Relaxed structures: YAu2Ga2

In YAu2Ga2, one Ga atom in 12 (4-fold site) was replaced by Si, Zn or Cd. All runs used one cell of 30 atoms, in which the atoms and the lattice relaxed.

YAu2Ga2 (Cmme), relaxed in r2SCAN:
{"group": "Cmme", "cell": {"a": 6.089, "b": 6.1, "c": 10.542}, "sites": [["Au", "4a", 0.25, 0, 0], ["Au", "4g", 0, 0.25, 0.3669], ["Ga", "4b", 0.25, 0, 0.5], ["Ga", "4g", 0, 0.25, 0.1342], ["Y", "4g", 0, 0.25, 0.7529]]}

YAu2Ga2 (Cmme), relaxed in PBEsol:
{"group": "Cmme", "cell": {"a": 6.038, "b": 6.046, "c": 10.526}, "sites": [["Au", "4a", 0.25, 0, 0], ["Au", "4g", 0, 0.25, 0.3663], ["Ga", "4b", 0.25, 0, 0.5], ["Ga", "4g", 0, 0.25, 0.1347], ["Y", "4g", 0, 0.25, 0.7527]]}

Si substituting for Ga (4-fold site) in YAu2Ga2 (Cmme), 1 in 12, relaxed in r2SCAN:
{"group": "C222", "cell": {"a": 6.085, "b": 18.238, "c": 10.536}, "sites": [["Au", "2a", 0, 0, 0], ["Au", "2b", 0, 0.5, 0], ["Au", "4g", 0, 0.1654, 0], ["Au", "4g", 0, 0.3341, 0], ["Au", "4k", 0.25, 0.25, 0.635], ["Au", "8l", 0.2408, 0.0813, 0.3704], ["Ga", "2c", 0, 0.5, 0.5], ["Ga", "4h", 0, 0.1692, 0.5], ["Ga", "4h", 0, 0.3341, 0.5], ["Ga", "4k", 0.25, 0.25, 0.8676], ["Ga", "8l", 0.2491, 0.4168, 0.1367], ["Si", "2d", 0, 0, 0.5], ["Y", "4k", 0.25, 0.25, 0.2453], ["Y", "8l", 0.248, 0.4165, 0.7523]]}

Si substituting for Ga (4-fold site) in YAu2Ga2 (Cmme), 1 in 12, relaxed in PBEsol:
{"group": "C222", "cell": {"a": 6.039, "b": 18.074, "c": 10.514}, "sites": [["Au", "2a", 0, 0, 0], ["Au", "2b", 0, 0.5, 0], ["Au", "4g", 0, 0.1655, 0], ["Au", "4g", 0, 0.3339, 0], ["Au", "4k", 0.25, 0.25, 0.6351], ["Au", "8l", 0.2407, 0.0812, 0.3697], ["Ga", "2c", 0, 0.5, 0.5], ["Ga", "4h", 0, 0.1689, 0.5], ["Ga", "4h", 0, 0.3343, 0.5], ["Ga", "4k", 0.25, 0.25, 0.8668], ["Ga", "8l", 0.2489, 0.4168, 0.1369], ["Si", "2d", 0, 0, 0.5], ["Y", "4k", 0.25, 0.25, 0.2462], ["Y", "8l", 0.2478, 0.4165, 0.7518]]}

Si substituting for Ga (4-fold site) in YAu2Ga2 (Cmme), 1 in 12, relaxed in HSE06:
{"group": "C222", "cell": {"a": 6.09, "b": 18.265, "c": 10.573}, "sites": [["Au", "2a", 0, 0, 0], ["Au", "2b", 0, 0.5, 0], ["Au", "4g", 0, 0.1652, 0], ["Au", "4g", 0, 0.3344, 0], ["Au", "4k", 0.25, 0.25, 0.6357], ["Au", "8l", 0.2405, 0.0812, 0.3705], ["Ga", "2c", 0, 0.5, 0.5], ["Ga", "4h", 0, 0.1693, 0.5], ["Ga", "4h", 0, 0.334, 0.5], ["Ga", "4k", 0.25, 0.25, 0.8681], ["Ga", "8l", 0.2489, 0.4168, 0.1369], ["Si", "2d", 0, 0, 0.5], ["Y", "4k", 0.25, 0.25, 0.2453], ["Y", "8l", 0.2482, 0.4166, 0.751]]}

Zn substituting for Ga (4-fold site) in YAu2Ga2 (Cmme), 1 in 12, relaxed in r2SCAN:
{"group": "C222", "cell": {"a": 6.091, "b": 18.265, "c": 10.546}, "sites": [["Au", "2a", 0, 0, 0], ["Au", "2b", 0, 0.5, 0], ["Au", "4g", 0, 0.1669, 0], ["Au", "4g", 0, 0.3334, 0], ["Au", "4k", 0.25, 0.25, 0.6324], ["Au", "8l", 0.2483, 0.4167, 0.3662], ["Ga", "2c", 0, 0.5, 0.5], ["Ga", "4h", 0, 0.1648, 0.5], ["Ga", "4h", 0, 0.3331, 0.5], ["Ga", "4k", 0.25, 0.25, 0.8652], ["Ga", "8l", 0.2496, 0.0833, 0.1341], ["Y", "4k", 0.25, 0.25, 0.2487], ["Y", "8l", 0.2488, 0.083, 0.7511], ["Zn", "2d", 0, 0, 0.5]]}

Zn substituting for Ga (4-fold site) in YAu2Ga2 (Cmme), 1 in 12, relaxed in PBEsol:
{"group": "C222", "cell": {"a": 6.043, "b": 18.111, "c": 10.521}, "sites": [["Au", "2a", 0, 0, 0], ["Au", "2b", 0, 0.5, 0], ["Au", "4g", 0, 0.1669, 0], ["Au", "4g", 0, 0.3334, 0], ["Au", "4k", 0.25, 0.25, 0.6329], ["Au", "8l", 0.2483, 0.4167, 0.3657], ["Ga", "2c", 0, 0.5, 0.5], ["Ga", "4h", 0, 0.1648, 0.5], ["Ga", "4h", 0, 0.3332, 0.5], ["Ga", "4k", 0.25, 0.25, 0.8648], ["Ga", "8l", 0.2495, 0.0833, 0.1344], ["Y", "4k", 0.25, 0.25, 0.2487], ["Y", "8l", 0.2486, 0.083, 0.7509], ["Zn", "2d", 0, 0, 0.5]]}

Zn substituting for Ga (4-fold site) in YAu2Ga2 (Cmme), 1 in 12, relaxed in HSE06:
{"group": "C222", "cell": {"a": 6.1, "b": 18.303, "c": 10.596}, "sites": [["Au", "2a", 0, 0, 0], ["Au", "2b", 0, 0.5, 0], ["Au", "4g", 0, 0.1668, 0], ["Au", "4g", 0, 0.3335, 0], ["Au", "4k", 0.25, 0.25, 0.6332], ["Au", "8l", 0.2476, 0.4163, 0.3657], ["Ga", "2c", 0, 0.5, 0.5], ["Ga", "4h", 0, 0.165, 0.5], ["Ga", "4h", 0, 0.3328, 0.5], ["Ga", "4k", 0.25, 0.25, 0.8656], ["Ga", "8l", 0.2495, 0.0832, 0.134], ["Y", "4k", 0.25, 0.25, 0.2489], ["Y", "8l", 0.2491, 0.0831, 0.7511], ["Zn", "2d", 0, 0, 0.5]]}

Cd substituting for Ga (4-fold site) in YAu2Ga2 (Cmme), 1 in 12, relaxed in r2SCAN:
{"group": "C222", "cell": {"a": 6.109, "b": 18.323, "c": 10.623}, "sites": [["Au", "2a", 0, 0, 0], ["Au", "2b", 0, 0.5, 0], ["Au", "4g", 0, 0.1674, 0], ["Au", "4g", 0, 0.3334, 0], ["Au", "4k", 0.25, 0.25, 0.6349], ["Au", "8l", 0.2333, 0.412, 0.3617], ["Cd", "2d", 0, 0, 0.5], ["Ga", "2c", 0, 0.5, 0.5], ["Ga", "4h", 0, 0.1651, 0.5], ["Ga", "4h", 0, 0.3298, 0.5], ["Ga", "4k", 0.25, 0.25, 0.8662], ["Ga", "8l", 0.2483, 0.083, 0.1321], ["Y", "4k", 0.25, 0.25, 0.2465], ["Y", "8l", 0.2494, 0.0838, 0.7562]]}

Cd substituting for Ga (4-fold site) in YAu2Ga2 (Cmme), 1 in 12, relaxed in PBEsol:
{"group": "C222", "cell": {"a": 6.057, "b": 18.145, "c": 10.611}, "sites": [["Au", "2a", 0, 0, 0], ["Au", "2b", 0, 0.5, 0], ["Au", "4g", 0, 0.1675, 0], ["Au", "4g", 0, 0.3334, 0], ["Au", "4k", 0.25, 0.25, 0.6352], ["Au", "8l", 0.2335, 0.4122, 0.361], ["Cd", "2d", 0, 0, 0.5], ["Ga", "2c", 0, 0.5, 0.5], ["Ga", "4h", 0, 0.1649, 0.5], ["Ga", "4h", 0, 0.3301, 0.5], ["Ga", "4k", 0.25, 0.25, 0.8655], ["Ga", "8l", 0.2483, 0.0831, 0.1324], ["Y", "4k", 0.25, 0.25, 0.2469], ["Y", "8l", 0.2482, 0.0835, 0.7557]]}

Cd substituting for Ga (4-fold site) in YAu2Ga2 (Cmme), 1 in 12, relaxed in HSE06:
{"group": "C222", "cell": {"a": 6.119, "b": 18.368, "c": 10.662}, "sites": [["Au", "2a", 0, 0, 0], ["Au", "2b", 0, 0.5, 0], ["Au", "4g", 0, 0.1673, 0], ["Au", "4g", 0, 0.3334, 0], ["Au", "4k", 0.25, 0.25, 0.6354], ["Au", "8l", 0.2336, 0.4119, 0.3614], ["Cd", "2d", 0, 0, 0.5], ["Ga", "2c", 0, 0.5, 0.5], ["Ga", "4h", 0, 0.1653, 0.5], ["Ga", "4h", 0, 0.3299, 0.5], ["Ga", "4k", 0.25, 0.25, 0.8666], ["Ga", "8l", 0.2484, 0.083, 0.1319], ["Y", "4k", 0.25, 0.25, 0.2471], ["Y", "8l", 0.2493, 0.0838, 0.756]]}
